Relaxed structures: In3GaTe4

Biaxial strain was applied to a sheet of In3GaTe4 in its plane. Positive strain is tensile. Only the atoms relaxed in the strained cells.

A sheet of In3GaTe4, relaxed in PBE (GPAW):
8
Lattice="4.303 0 0 0 7.4575 0 0 0 18.5673" pbc="T T F"
Te 2.152 3.838 6.491
Te 0 7.374 6.622
Ga 2.152 6.189 7.849
In 0 2.526 7.874
In 2.152 6.196 10.51
In 0 2.513 10.668
Te 0 7.425 11.948
Te 2.152 3.776 12.055

A sheet of In3GaTe4, +1.5% biaxial strain in its plane, relaxed in PBE (GPAW):
8
Lattice="4.3675 0 0 0 7.5694 0 0 0 18.5673" pbc="T T F"
Te 2.184 3.901 6.524
Te 0 7.48 6.65
In 0 2.56 7.863
Ga 2.184 6.285 7.856
In 2.184 6.293 10.52
In 0 2.547 10.663
Te 0 7.54 11.922
Te 2.184 3.828 12.017

A sheet of In3GaTe4, +3% biaxial strain in its plane, relaxed in PBE (GPAW):
8
Lattice="4.432 0 0 0 7.6812 0 0 0 18.5673" pbc="T T F"
Te 2.216 3.963 6.557
Te 0 7.586 6.679
In 0 2.594 7.853
Ga 2.216 6.38 7.862
In 2.216 6.39 10.53
In 0 2.582 10.659
Te 0 7.656 11.895
Te 2.216 3.88 11.98

A sheet of In3GaTe4, +4.5% biaxial strain in its plane, relaxed in PBE (GPAW):
8
Lattice="4.4966 0 0 0 7.7931 0 0 0 18.5673" pbc="T T F"
Te 2.248 4.024 6.591
Te 0 7.693 6.709
In 0 2.629 7.845
Ga 2.248 6.475 7.866
In 2.248 6.486 10.539
In 0 2.618 10.656
Te 2.248 3.933 11.944
Te 0 7.771 11.866
